Cubic LaYRu4 from first principles

The starting structure is a calculated one from the Alexandria database (agm003199867).

How was it computed?
We optimised the atoms and lattice with plane-wave PBEsol in our DFT code, keeping the symmetry. For comparison we relaxed it with the machine-learned potential SevenNet-0.

Computing times, on virtual CPUs of a shared AMD EPYC server
Method | k-points | One run
PBEsol (our DFT code) | 9×9×9 | 24 s on 1 CPU
r2SCAN (our DFT code) | 9×9×9 | 34 s on 1 CPU
mBEEF (VASP) | 9×9×9 | not given
HSE06 (our DFT code) | 7×7×7 | 62 s on 4 CPUs
SevenNet-0 | n/a | under 1 s on 1 CPU
One run is the wall time to compute the 6-atom cell from scratch, at fixed geometry with those k-points, plus any analysis of its bands, orbitals and charges, which differs between methods.

The plasma energy is the unscreened one, from the bands' slopes on the Fermi surface, which was sampled on a fine grid of its own, and not on the k-mesh. It is not the plasmon's energy, which is shifted by transitions between bands. Among metals that have been measured, Drude fits to optical data mostly come within 10% of such values for simple and noble metals. They are up to about 40% lower for transition metals and their compounds, and lower still for strongly correlated ones. The product ρλ of resistivity and mean free path follows from the Fermi surface alone, which was sampled on a fine grid of its own, and not on the k-mesh. It assumes one mean free path λ for all electrons, and gives neither ρ nor λ by itself. The smaller it is, the less resistivity a thin film's or wire's surfaces add. As a guide to real films it is rough: among metals that have been measured, fits to resistivity against thickness match it for some, and are larger for most, at times tenfold.

Where are the atoms?
The crystal is cubic, F-43m (No. 216), with a = 7.535 Å. Its sites are Y 4c (1/4, 1/4, 1/4); Ru 16e (0.125, 0.125, 0.625); La 4a (0, 0, 0).

What does the calculation predict?
Property | Method and value
Formation energy (eV/atom) | PBEsol gives −0.124, SevenNet-0 gives −0.216
Volume per atom (Å³) | PBEsol gives 17.82, SevenNet-0 gives 18.61
Drude plasma energy (mean over directions), in eV | PBEsol gives 3.66
Resistivity times mean free path, ρλ (mean over directions), in 10⁻¹⁶ Ω m² | PBEsol gives 12.2

It has no band gap in PBEsol, and the states at the Fermi level are mainly Ru d. It has none in HSE06 either.

What is known of its stability?
At 0 K, PBEsol finds it unstable, with imaginary vibration at the zone centre (down to 47i cm⁻¹).